Relaxed structures: HfRh3

In HfRh3, every Hf atom was replaced by Ti, Nb or Ta. Each began in the structure of HfRh3, and the atoms and the lattice relaxed within its symmetry.

HfRh3 (Pm-3m), relaxed in PBEsol (VASP):
{"group": "Pm-3m", "cell": {"a": 3.889}, "sites": [["Hf", "1a", 0, 0, 0], ["Rh", "3c", 0, 0.5, 0.5]]}

TiRh3 (Pm-3m), relaxed in PBEsol (VASP):
{"group": "Pm-3m", "cell": {"a": 3.799}, "sites": [["Rh", "3c", 0, 0.5, 0.5], ["Ti", "1a", 0, 0, 0]]}

NbRh3 (Pm-3m), held on the lattice of HfRh3, relaxed in PBEsol (VASP):
{"group": "Pm-3m", "cell": {"a": 3.889}, "sites": [["Nb", "1a", 0, 0, 0], ["Rh", "3c", 0, 0.5, 0.5]]}
